Computed properties of Ba2PI (R-3m)

Ba2PI was modelled from Ca2PI (R-3m) by replacing Ca by Ba.

VASP relaxed the cell in PBEsol, with PBE PAW potentials (P, I, Ba_sv_GW), a 520 eV cutoff, Gaussian smearing of 0.02 eV. That geometry also served for the hybrid HSE06@PBE (GPAW). A copy was also relaxed with the machine-learned potential PET-OMAD-S.

Computing times, on virtual CPUs of a shared Intel Xeon server
Method | k-points | One run
PBEsol (VASP) | 8×8×8 | not given
GLLB-SC (GPAW) | 8×8×8 | 5 min on 2 CPUs
HSE06@PBE (GPAW) | 5×5×5 | 6.3 min on 4 CPUs
PET-OMAD-S | n/a | under 1 s on 1 CPU
One run is the wall time to compute the 4-atom cell from scratch, at fixed geometry with those k-points, plus any analysis of its bands, orbitals and charges, which differs between methods.

Spin-orbit coupling is left out of the properties listed below, though the crystal holds I. The formation energy's elemental references include the I2 molecule and orthorhombic P. The thermal expansion is from quasi-harmonic theory to first order, for the perfect crystal. Against 85 measured crystals, PBEsol's mean coefficient was typically 8% off in insulators and 12% in metals, mostly too low, and one time in ten a quarter off or more. The phonons were computed in supercells, with k-meshes of their own. The learned potential's expansion is only a rough guide: typically 10% off PBEsol's, and at times a third or more.

The crystal is trigonal, R-3m (No. 166, hexagonal axes), with a = 4.676 Å, c = 24.556 Å. Its sites are P 3b (0, 0, 1/2); Ba 6c (0, 0, 0.2338); I 3a (0, 0, 0).

Method | Band gap (eV) | Formation energy (eV/atom) | Volume per atom (Å³) | Mean linear thermal expansion coefficient at 300 K (10⁻⁶/K)
PBEsol | 1.12 | −1.538 | 38.75 | 17.1
HSE06@PBE | 1.89 | n/a | n/a | n/a
PET-OMAD-S | n/a | −1.477 | 39.01 | 18.8

In PBEsol the gap is direct; the valence edge is mainly P p; the conduction edge is mainly Ba d. GLLB-SC in the program GPAW disagrees on the band gap, giving 2.80 eV.

At 0 K, PBEsol finds no imaginary vibration at the zone centre.